Trigonal Pt2PBr from first principles

The starting structure is that of PtTe (R-3m), with Te replaced by equal parts of P and Br in one ordered arrangement.

How was it computed?
PBE+D3(BJ): plane-wave DFT (GPAW), gave the structure

Computing times, on virtual CPUs of a shared server
Method | k-points | One run
PBE+D3(BJ) (GPAW) | 12×12×12 | 1.8 min on 6 CPUs
One run is the wall time to compute the 4-atom cell from scratch, at fixed geometry with those k-points, plus any analysis of its bands, orbitals and charges, which differs between methods.

The density of states is a broadened average over interpolated bands, and can be 20% or more from the value at the Fermi level itself. The formation energy's elemental references include the Br2 molecule and orthorhombic P. The Fermi velocity is from interpolated bands, which at times puts it 10 to 20% too low.

Where are the atoms?
Trigonal, R3m (No. 160, hexagonal axes), with a = 3.789 Å, c = 19.050 Å
P 3a (0, 0, 0.0840)
Br 3a (0, 0, 0.8940)
Pt 3a (0, 0, 0.3842), 3a (0, 0, 0.6379)

What does the calculation predict?
Method | Formation energy (eV/atom) | Volume per atom (Å³) | Density of states at E_F (states/eV per atom) | Mean Fermi velocity (10⁵ m/s)
PBE+D3(BJ) | −0.214 | 19.74 | 0.23 | 3.6

It has no band gap in PBE+D3(BJ), and the states at the Fermi level are mainly Pt d and Br p.